Relaxed structures: Cd2HgSeTe2

One point defect at a time was put into Cd2HgSeTe2: Cd vacancy (next to 2 Se and 2 Te); Te vacancy (next to 2 Cd and 2 Hg); Cd-on-Hg antisite. The perfect cell has 36 atoms. Its lattice was held, and the atoms relaxed.

A neutral Cd vacancy (next to 2 Se and 2 Te) in Cd2HgSeTe2 (Cm), 36-atom cell, relaxed in r2SCAN:
35
Lattice="4.8029 6.8339 5.8015 -4.8029 6.8339 -5.8015 -5.4554 0 11.5753" pbc="T T T"
Cd -4.21 4.569 -1.748
Se -4.706 6.88 -0.602
Hg 0.005 0.137 0.034
Hg 0.005 4.418 0.034
Hg -7.262 6.808 -0.046
Te -0.641 6.845 1.453
Te -0.641 11.379 1.453
Te -0.502 2.278 1.745
Cd -3.494 6.8 1.727
Cd -3.35 2.278 1.835
Te -4.094 9.112 3.323
Te -4.095 4.558 3.386
Cd -6.885 4.565 3.99
Cd -6.878 9.112 3.973
Cd 0.593 6.821 4.053
Se 0.096 4.51 5.199
Se -7.534 6.84 5.283
Se 0.045 9.112 5.348
Hg -2.459 4.581 5.756
Hg -2.639 9.112 5.77
Te -3.37 2.278 7.226
Te -3.417 6.826 7.272
Te -3.417 11.397 7.272
Cd 1.309 4.59 7.528
Cd -6.254 6.906 7.632
Te -6.863 4.55 9.149
Te -7.129 9.112 9.144
Te 0.708 6.832 9.187
Cd -2.083 6.825 9.792
Se -2.731 4.55 11.085
Se -2.741 9.112 11.07
Hg -5.469 9.112 11.37
Cd -1.451 4.484 13.433
Cd -1.395 9.112 13.381
Te -2.06 6.84 14.951

A neutral Cd vacancy (next to 2 Se and 2 Te) in Cd2HgSeTe2 (Cm), 36-atom cell, relaxed in PBEsol:
35
Lattice="4.757 6.7684 5.7465 -4.757 6.7684 -5.7465 -5.4053 0 11.4672" pbc="T T T"
Cd -4.166 4.531 -1.732
Se -4.662 6.842 -0.621
Hg 0.016 0.136 0.047
Hg 0.016 4.377 0.047
Hg -7.204 6.737 -0.049
Te -0.639 6.779 1.442
Te -0.639 11.271 1.442
Cd -3.467 6.732 1.698
Cd -3.29 2.256 1.817
Te -0.462 2.256 1.768
Te -4.054 4.514 3.347
Te -4.049 9.025 3.285
Cd -6.82 4.519 3.948
Cd -6.81 9.025 3.929
Cd 0.591 6.75 4.014
Se 0.095 4.438 5.126
Se -7.462 6.775 5.238
Se 0.053 9.025 5.301
Hg -2.447 4.544 5.697
Hg -2.607 9.025 5.71
Te -3.34 2.256 7.153
Te -3.389 6.763 7.202
Te -3.389 11.287 7.202
Cd 1.29 4.549 7.445
Cd -6.2 6.849 7.576
Te -6.792 4.506 9.073
Te 0.703 6.767 9.093
Te -7.115 9.025 9.07
Cd -2.063 6.762 9.694
Se -2.705 4.506 10.984
Se -2.732 9.025 10.966
Hg -5.436 9.025 11.269
Cd -1.443 4.431 13.322
Cd -1.388 9.025 13.255
Te -2.035 6.774 14.82

A neutral Te vacancy (next to 2 Cd and 2 Hg) in Cd2HgSeTe2 (Cm), 36-atom cell, relaxed in r2SCAN:
35
Lattice="4.8029 6.8339 5.8015 -4.8029 6.8339 -5.8015 -5.4554 0 11.5753" pbc="T T T"
Cd -3.888 9.112 -1.392
Se -4.792 6.809 -0.539
Hg -7.446 6.899 0.066
Hg 0.058 9.112 0.076
Hg 0.073 0.897 0.17
Hg 0.073 3.659 0.17
Te -0.562 6.557 1.28
Te -0.562 11.667 1.28
Cd -3.337 6.769 1.735
Te -4.045 9.112 3.197
Te -4.118 4.582 3.375
Cd 0.657 6.807 3.809
Cd 0.657 11.417 3.809
Cd -6.933 4.614 4.01
Cd -6.769 9.112 4.026
Se 0.012 9.112 5.129
Se 0.011 4.581 5.263
Se -7.514 6.878 5.303
Hg -2.672 9.112 5.653
Hg -2.643 4.491 5.867
Te -3.371 6.854 7.237
Te -3.371 11.37 7.237
Te -3.45 2.278 7.354
Cd 1.466 4.62 7.536
Cd -6.206 6.751 7.598
Cd 0.669 9.112 7.638
Te -6.801 9.112 9.102
Te -6.804 4.53 9.234
Te 0.685 6.807 9.177
Cd -2.13 6.776 9.812
Se -2.724 9.112 11.038
Se -2.711 4.512 11.104
Cd -1.403 4.639 13.399
Cd -1.546 9.112 13.409
Te -2.001 6.86 15.035

A neutral Te vacancy (next to 2 Cd and 2 Hg) in Cd2HgSeTe2 (Cm), 36-atom cell, relaxed in PBEsol:
35
Lattice="4.757 6.7684 5.7465 -4.757 6.7684 -5.7465 -5.4053 0 11.4672" pbc="T T T"
Cd -3.847 9.025 -1.382
Se -4.75 6.739 -0.529
Hg -7.377 6.837 0.05
Hg 0.076 0.876 0.16
Hg 0.076 3.637 0.16
Te -0.553 6.481 1.251
Te -0.553 11.568 1.251
Cd -3.301 6.711 1.72
Te -4.003 9.025 3.178
Te -4.088 4.547 3.347
Cd 0.645 6.739 3.764
Cd 0.645 11.31 3.764
Cd -6.872 4.568 3.973
Cd -6.703 9.025 3.988
Se 0.009 9.025 5.072
Se 0.007 4.542 5.217
Se -7.456 6.812 5.261
Hg -2.637 9.025 5.618
Hg -2.62 4.444 5.797
Te -3.343 6.782 7.171
Te -3.343 11.267 7.171
Te -3.42 2.256 7.292
Cd 1.456 4.569 7.467
Cd -6.145 6.684 7.532
Cd 0.663 9.025 7.567
Te -6.726 9.025 9.015
Te 0.669 6.734 9.093
Te -6.741 4.488 9.163
Cd -2.115 6.712 9.719
Se -2.7 9.025 10.946
Se -2.699 4.468 11.007
Hg -5.344 9.025 11.528
Cd -1.388 4.597 13.278
Cd -1.523 9.025 13.296
Te -1.984 6.793 14.909

A neutral Cd-on-Hg antisite in Cd2HgSeTe2 (Cm), 36-atom cell, relaxed in r2SCAN:
36
Lattice="4.8029 6.8339 5.8015 -4.8029 6.8339 -5.8015 -5.4554 0 11.5753" pbc="T T T"
Cd -4.166 4.554 -1.812
Cd -4.166 9.114 -1.812
Se -4.773 6.834 -0.515
Hg -7.428 6.834 -0.027
Te -0.664 2.257 1.47
Te -0.666 6.834 1.477
Te -0.664 11.411 1.47
Cd -3.49 6.834 1.811
Te -4.119 4.554 3.357
Te -4.119 9.114 3.357
Cd -6.884 4.55 3.977
Cd 0.645 6.834 3.992
Cd -6.884 9.118 3.977
Se 0.029 4.556 5.286
Se -7.496 6.834 5.272
Se 0.029 9.112 5.286
Cd -10.112 6.834 5.744
Hg -2.626 4.555 5.777
Hg -2.626 9.113 5.777
Te -3.396 2.277 7.264
Te -3.395 6.834 7.264
Te -3.396 11.391 7.264
Cd 1.316 4.559 7.612
Cd -6.216 6.834 7.607
Cd 1.316 9.109 7.612
Te -6.851 4.554 9.149
Te -6.851 9.114 9.149
Te 0.677 6.834 9.162
Cd -2.091 6.834 9.784
Se -2.703 4.556 11.077
Se -2.703 9.112 11.077
Hg -5.362 4.548 11.574
Hg -5.362 9.119 11.574
Cd -1.419 4.559 13.402
Cd -1.419 9.109 13.402
Te -2.039 6.834 14.958

A neutral Cd-on-Hg antisite in Cd2HgSeTe2 (Cm), 36-atom cell, relaxed in PBEsol:
36
Lattice="4.757 6.7684 5.7465 -4.757 6.7684 -5.7465 -5.4053 0 11.4672" pbc="T T T"
Cd -4.125 4.512 -1.798
Cd -4.125 9.025 -1.798
Se -4.731 6.768 -0.509
Hg -7.358 6.768 -0.024
Te -0.66 2.236 1.456
Te -0.662 6.768 1.463
Te -0.66 11.301 1.456
Cd -3.457 6.768 1.797
Te -4.08 4.51 3.327
Te -4.08 9.027 3.327
Cd -6.819 4.506 3.937
Cd -6.819 9.031 3.937
Cd 0.64 6.768 3.951
Se 0.026 4.512 5.236
Se -7.426 6.768 5.223
Se 0.026 9.025 5.236
Hg -2.602 4.512 5.723
Cd -10.019 6.768 5.695
Hg -2.602 9.025 5.723
Te -3.367 2.256 7.196
Te -3.366 6.768 7.196
Te -3.367 11.281 7.196
Cd 1.303 4.516 7.541
Cd -6.159 6.768 7.538
Cd 1.303 9.021 7.541
Te -6.786 4.51 9.066
Te 0.672 6.768 9.077
Te -6.786 9.026 9.066
Cd -2.07 6.768 9.688
Se -2.68 4.513 10.974
Se -2.68 9.024 10.974
Hg -5.31 4.505 11.465
Hg -5.31 9.032 11.465
Cd -1.406 4.515 13.279
Cd -1.406 9.022 13.279
Te -2.02 6.768 14.821
